Relaxed structures: CsBr

Films of CsBr with (001) faces were cut to different thicknesses. Each has the bulk's composition, and bare surfaces. The in-plane lattice was held at the bulk's, and all atoms relaxed.

The (001) surface of CsBr (Fm-3m), 3.6 Å film, relaxed in PBEsol (GPAW):
2
Lattice="5.0918 0 0 0 5.0918 0 0 0 13" pbc="T T F"
Br 0 0 6.5
Cs 2.546 2.546 6.5

The (001) surface of CsBr (Fm-3m), 7.2 Å film, relaxed in PBEsol (GPAW):
4
Lattice="5.0918 0 0 0 5.0918 0 0 0 16.5957" pbc="T T F"
Br 0 0 6.541
Cs 2.546 2.546 6.531
Cs 0 0 10.065
Br 2.546 2.546 10.055

The (001) surface of CsBr (Fm-3m), 10.8 Å film, relaxed in PBEsol (GPAW):
6
Lattice="5.0918 0 0 0 5.0918 0 0 0 20.1914" pbc="T T F"
Br 0 0 6.519
Cs 2.546 2.546 6.532
Cs 0 0 10.096
Br 2.546 2.546 10.096
Br 0 0 13.672
Cs 2.546 2.546 13.66

The (001) surface of CsBr (Fm-3m), 14.4 Å film, relaxed in PBEsol (GPAW):
8
Lattice="5.0918 0 0 0 5.0918 0 0 0 23.787" pbc="T T F"
Br 0 0 6.521
Cs 2.546 2.546 6.524
Cs 0 0 10.093
Br 2.546 2.546 10.078
Br 0 0 13.709
Cs 2.546 2.546 13.694
Cs 0 0 17.263
Br 2.546 2.546 17.266
